Crystal record: Ta3WSi4C8 (I-4m2)

This crystal was built from NbSiC2 (P-4m2; itself made from SiC by substitution) by replacing 75% of the Nb by Ta in an ordered pattern, then replacing Nb by W.

VASP relaxed the cell in PBEsol, with PBE PAW potentials (C, Si, Ta_pv, W_sv), a 520 eV cutoff, Gaussian smearing of 0.1 eV. A copy was also relaxed with the machine-learned potential PET-OMAD-S.

Computing times, on virtual CPUs of a shared server
Method | k-points | One run
PBEsol (VASP) | 6×6×6 | 3.4 min on 2 CPUs
PET-OMAD-S | n/a | under 1 s on 1 CPU
One run is the wall time to compute the 16-atom cell from scratch, at fixed geometry with those k-points, plus any analysis of its bands, orbitals and charges, which differs between methods.

The density of states is a broadened average over interpolated bands, and can be 20% or more from the value at the Fermi level itself. The formation energy's elemental references include diamond-cubic C.

Method | Formation energy (eV/atom) | Volume per atom (Å³) | Bulk modulus (GPa) | Density of states within 0.4 eV of E_F (states/eV per atom)
PBEsol | 0.274 | 12.12 | n/a | 0.53
PET-OMAD-S | 0.210 | 12.02 | 210 | n/a

It has no band gap in PBEsol.

At 0 K, PET-OMAD-S finds no imaginary vibration at the zone centre. In PBEsol it is unstable against its elements.

The crystal is tetragonal, I-4m2 (No. 119), with a = 6.389 Å, c = 9.501 Å. Its sites are C 8i (0, 0.249, 0.113), 8i (0.258, 0, 0.387); Si 8g (0.249, 0.249, 0); Ta 4e (0, 0, 0.252), 2c (0, 1/2, 1/4); W 2d (1/2, 0, 1/4).